Orthorhombic HfZrW2Si2 from first principles

This crystal was built from HfTaW2Si2 (Fmm2; itself made from Ta2Si by substitution) by replacing Ta by Zr.

Method
The geometry is from r2SCAN (our DFT code, 500 eV cutoff) under symmetry constraints. Values from the hybrid HSE06 (our DFT code), PBEsol (our DFT code) and the machine-learned potential PET-OMat-S follow a separate relaxation.

Computing times, on virtual CPUs of a shared AMD EPYC server
Method | k-points | One run
r2SCAN (our DFT code) | 10×10×10 | 1.8 min on 1 CPU
r2SCAN (VASP) | 10×10×10 | not given
PBEsol (our DFT code) | 10×10×10 | 80 s on 1 CPU
MVS (VASP) | 10×10×10 | not given
r2SCAN+SOC (our DFT code) | 10×10×10 | 2.2 min on 2 CPUs
HSE06 (our DFT code) | 10×10×10 | 96 s on 12 CPUs
PET-OMat-S | n/a | under 1 s on 1 CPU
One run is the wall time to compute the 6-atom cell from scratch, at fixed geometry with those k-points, plus any analysis of its bands, orbitals and charges, which differs between methods.

HSE06 tends to make a metal's bands too wide and its moments too large, so a GGA is often nearer to measurement. The density of states is a broadened average over interpolated bands, and can be 20% or more from the value at the Fermi level itself. The k-mesh alone can make changes of about 3% in the density of states, so its trend here is hardly resolved.

Properties
Formation energy (eV/atom): r2SCAN gives −0.439, HSE06 gives −0.437, PBEsol gives −0.487, PET-OMat-S gives −0.419
Volume per atom (Å³): r2SCAN gives 16.17, HSE06 gives 16.12, PBEsol gives 15.95, PET-OMat-S gives 16.34
Bulk modulus (GPa): PET-OMat-S gives 189
Density of states within 0.4 eV of E_F (states/eV per atom): r2SCAN gives 0.63, HSE06 gives 0.52, PBEsol gives 0.67

It has no band gap in r2SCAN. It has none in HSE06 either.

Stability
At 0 K, PET-OMat-S finds no imaginary vibration in a supercell of 48 atoms.

Structure
The crystal is orthorhombic (Fmm2). Its primitive cell in JSON:
{"lattice_angstrom": [[0.0, 4.4866, 4.2333], [2.5543, 0.0, 4.2333], [2.5543, 4.4866, 0.0]], "species": ["Si", "Si", "Hf", "Zr", "W", "W"], "fractional": [[0.2496, 0.2496, 0.2504], [0.7496, 0.7496, 0.7504], [0.1633, 0.1633, 0.8367], [0.8381, 0.8381, 0.1619], [0.6591, 0.3403, 0.6597], [0.3403, 0.6591, 0.3409]]}